Computed properties of TiWPtCu (P4mm)

TiWPtCu was modelled from TiWAgCu (P4mm; itself made from TiCu by substitution) by replacing Ag by Pt.

The geometry is from PBEsol (VASP, 500 eV cutoff) under symmetry constraints. Single-point runs followed with LAK (VASP). Values from the machine-learned potential PET-OMat-S follow a separate relaxation.

Computing times, on virtual CPUs of a shared server
Method | k-points | One run
PBEsol (VASP) | 12×12×7 | 66 s on 1 CPU
LAK (VASP) | 12×12×7 | 10 min on 1 CPU
PET-OMat-S | n/a | under 1 s on 1 CPU
One run is the wall time to compute the 4-atom cell from scratch, at fixed geometry with those k-points, plus any analysis of its bands, orbitals and charges, which differs between methods.

A machine-learned potential finds that this structure, once disturbed, distorts and gains at least 37 meV per atom. The density of states is a broadened average over interpolated bands, and can be 20% or more from the value at the Fermi level itself. The Fermi velocity is from interpolated bands, which at times puts it 10 to 20% too low.

data_TiWPtCu
_symmetry_space_group_name_H-M 'P4mm'
_symmetry_Int_Tables_number 99
_cell_length_a 3.162
_cell_length_b 3.162
_cell_length_c 5.781
_cell_angle_alpha 90
_cell_angle_beta 90
_cell_angle_gamma 90
loop_
_atom_site_label
_atom_site_fract_x
_atom_site_fract_y
_atom_site_fract_z
Ti1 0.5 0.5 0.6383
Cu1 0.5 0.5 0.1272
Pt1 0 0 0.8799
W1 0 0 0.3546

Property | PBEsol | PET-OMat-S | LAK
Formation energy (eV/atom) | −0.183 | −0.184 | n/a
Volume per atom (Å³) | 14.45 | 14.93 | n/a
Density of states at E_F (states/eV per atom) | 1.09 | n/a | 0.97
Mean Fermi velocity (10⁵ m/s) | 2.0 | n/a | 2.1

It has no band gap in PBEsol.

At 0 K, PET-OMat-S finds it unstable against strain.